Relaxed structures: CaScCuSe3

In CaScCuSe3, one Cu atom in 6 was replaced by Pt or Pb. All runs used one cell of 36 atoms, in which the atoms and the lattice relaxed.

CaScCuSe3 (Cmcm), relaxed in r2SCAN:
{"group": "Cmcm", "cell": {"a": 3.897, "b": 13.047, "c": 10.177}, "sites": [["Ca", "4c", 0, 0.2425, 0.25], ["Cu", "4c", 0, 0.4746, 0.75], ["Sc", "4a", 0, 0, 0], ["Se", "4c", 0, 0.0857, 0.75], ["Se", "8f", 0, 0.3623, 0.5628]]}

CaScCuSe3 (Cmcm), relaxed in PBEsol:
{"group": "Cmcm", "cell": {"a": 3.852, "b": 12.873, "c": 10.018}, "sites": [["Ca", "4c", 0, 0.2417, 0.25], ["Cu", "4c", 0, 0.4736, 0.75], ["Sc", "4a", 0, 0, 0], ["Se", "4c", 0, 0.086, 0.75], ["Se", "8f", 0, 0.36, 0.5609]]}

CaScCuSe3 (Cmcm), relaxed in r2SCAN+rVV10:
{"group": "Cmcm", "cell": {"a": 3.882, "b": 12.967, "c": 10.109}, "sites": [["Ca", "4c", 0, 0.2429, 0.25], ["Cu", "4c", 0, 0.4737, 0.75], ["Sc", "4a", 0, 0, 0], ["Se", "4c", 0, 0.0855, 0.75], ["Se", "8f", 0, 0.3611, 0.5618]]}

Pt substituting for Cu in CaScCuSe3 (Cmcm), 1 in 6, relaxed in r2SCAN:
{"group": "Amm2", "cell": {"a": 10.176, "b": 11.632, "c": 13.144}, "sites": [["Ca", "2a", 0, 0, 0.5763], ["Ca", "2b", 0.5, 0, 0.0924], ["Ca", "4d", 0, 0.1646, 0.0685], ["Ca", "4e", 0.5, 0.1678, 0.5917], ["Cu", "2b", 0.5, 0, 0.8072], ["Cu", "4d", 0, 0.1649, 0.3564], ["Cu", "4e", 0.5, 0.1664, 0.3094], ["Pt", "2a", 0, 0, 0.8685], ["Sc", "4c", 0.2507, 0, 0.3322], ["Sc", "8f", 0.2442, 0.1618, 0.834], ["Se", "2a", 0, 0, 0.2454], ["Se", "2b", 0.5, 0, 0.4196], ["Se", "4c", 0.2006, 0, 0.9788], ["Se", "4c", 0.3133, 0, 0.6941], ["Se", "4d", 0, 0.1704, 0.7441], ["Se", "4e", 0.5, 0.166, 0.9185], ["Se", "8f", 0.186, 0.1669, 0.4693], ["Se", "8f", 0.3137, 0.1678, 0.1975]]}

Pt substituting for Cu in CaScCuSe3 (Cmcm), 1 in 6, relaxed in PBEsol:
{"group": "Amm2", "cell": {"a": 10.003, "b": 11.49, "c": 12.984}, "sites": [["Ca", "2a", 0, 0, 0.5768], ["Ca", "2b", 0.5, 0, 0.0936], ["Ca", "4d", 0, 0.1645, 0.068], ["Ca", "4e", 0.5, 0.1678, 0.5921], ["Cu", "2b", 0.5, 0, 0.8057], ["Cu", "4d", 0, 0.1644, 0.3585], ["Cu", "4e", 0.5, 0.1661, 0.3078], ["Pt", "2a", 0, 0, 0.8675], ["Sc", "4c", 0.2505, 0, 0.3323], ["Sc", "8f", 0.2444, 0.1616, 0.8343], ["Se", "2a", 0, 0, 0.2454], ["Se", "2b", 0.5, 0, 0.4195], ["Se", "4c", 0.2021, 0, 0.9808], ["Se", "4c", 0.3113, 0, 0.6915], ["Se", "4d", 0, 0.1715, 0.7439], ["Se", "4e", 0.5, 0.1659, 0.9183], ["Se", "8f", 0.1884, 0.167, 0.4718], ["Se", "8f", 0.3112, 0.1678, 0.1952]]}

Pt substituting for Cu in CaScCuSe3 (Cmcm), 1 in 6, relaxed in r2SCAN+rVV10:
{"group": "Amm2", "cell": {"a": 10.103, "b": 11.579, "c": 13.068}, "sites": [["Ca", "2a", 0, 0, 0.577], ["Ca", "2b", 0.5, 0, 0.0919], ["Ca", "4d", 0, 0.1645, 0.0693], ["Ca", "4e", 0.5, 0.1678, 0.591], ["Cu", "2b", 0.5, 0, 0.8061], ["Cu", "4d", 0, 0.165, 0.3576], ["Cu", "4e", 0.5, 0.1663, 0.3082], ["Pt", "2a", 0, 0, 0.8678], ["Sc", "4c", 0.2509, 0, 0.3323], ["Sc", "8f", 0.2446, 0.1617, 0.8342], ["Se", "2a", 0, 0, 0.2461], ["Se", "2b", 0.5, 0, 0.4192], ["Se", "4c", 0.2009, 0, 0.9801], ["Se", "4c", 0.3123, 0, 0.6928], ["Se", "4d", 0, 0.1709, 0.7443], ["Se", "4e", 0.5, 0.166, 0.918], ["Se", "8f", 0.1872, 0.167, 0.4708], ["Se", "8f", 0.3124, 0.1678, 0.1962]]}

Pb substituting for Cu in CaScCuSe3 (Cmcm), 1 in 6, relaxed in r2SCAN:
{"group": "Amm2", "cell": {"a": 10.27, "b": 11.807, "c": 13.31}, "sites": [["Ca", "2a", 0, 0, 0.5632], ["Ca", "2b", 0.5, 0, 0.0934], ["Ca", "4d", 0, 0.1595, 0.0668], ["Ca", "4e", 0.5, 0.1649, 0.5956], ["Cu", "2b", 0.5, 0, 0.8125], ["Cu", "4d", 0, 0.1662, 0.359], ["Cu", "4e", 0.5, 0.165, 0.3123], ["Pb", "2a", 0, 0, 0.8434], ["Sc", "4c", 0.2502, 0, 0.3342], ["Sc", "8f", 0.2623, 0.1763, 0.8338], ["Se", "2a", 0, 0, 0.2499], ["Se", "2b", 0.5, 0, 0.4225], ["Se", "4c", 0.2092, 0, 0.9831], ["Se", "4c", 0.3131, 0, 0.703], ["Se", "4d", 0, 0.1909, 0.729], ["Se", "4e", 0.5, 0.1686, 0.921], ["Se", "8f", 0.1861, 0.1668, 0.4693], ["Se", "8f", 0.3184, 0.1657, 0.1987]]}

Pb substituting for Cu in CaScCuSe3 (Cmcm), 1 in 6, relaxed in PBEsol:
{"group": "Amm2", "cell": {"a": 10.072, "b": 11.669, "c": 13.153}, "sites": [["Ca", "2a", 0, 0, 0.5646], ["Ca", "2b", 0.5, 0, 0.0945], ["Ca", "4d", 0, 0.159, 0.0645], ["Ca", "4e", 0.5, 0.1652, 0.5959], ["Cu", "2b", 0.5, 0, 0.811], ["Cu", "4d", 0, 0.1659, 0.3614], ["Cu", "4e", 0.5, 0.1657, 0.3114], ["Pb", "2a", 0, 0, 0.8434], ["Sc", "4c", 0.2503, 0, 0.3348], ["Sc", "8f", 0.2604, 0.1761, 0.8332], ["Se", "2a", 0, 0, 0.2505], ["Se", "2b", 0.5, 0, 0.4224], ["Se", "4c", 0.2124, 0, 0.9849], ["Se", "4c", 0.3107, 0, 0.7001], ["Se", "4d", 0, 0.1931, 0.7289], ["Se", "4e", 0.5, 0.168, 0.9209], ["Se", "8f", 0.1887, 0.1667, 0.4722], ["Se", "8f", 0.3158, 0.1653, 0.1965]]}

Pb substituting for Cu in CaScCuSe3 (Cmcm), 1 in 6, relaxed in r2SCAN+rVV10:
{"group": "Amm2", "cell": {"a": 10.179, "b": 11.77, "c": 13.221}, "sites": [["Ca", "2a", 0, 0, 0.5657], ["Ca", "2b", 0.5, 0, 0.0927], ["Ca", "4d", 0, 0.1593, 0.0674], ["Ca", "4e", 0.5, 0.1653, 0.5942], ["Cu", "2b", 0.5, 0, 0.8109], ["Cu", "4d", 0, 0.166, 0.3603], ["Cu", "4e", 0.5, 0.1652, 0.3116], ["Pb", "2a", 0, 0, 0.8454], ["Sc", "4c", 0.2503, 0, 0.3345], ["Sc", "8f", 0.2607, 0.1759, 0.8333], ["Se", "2a", 0, 0, 0.2502], ["Se", "2b", 0.5, 0, 0.4223], ["Se", "4c", 0.2113, 0, 0.9844], ["Se", "4c", 0.3116, 0, 0.7008], ["Se", "4d", 0, 0.191, 0.7298], ["Se", "4e", 0.5, 0.1682, 0.9203], ["Se", "8f", 0.1874, 0.1668, 0.4709], ["Se", "8f", 0.317, 0.1655, 0.1974]]}
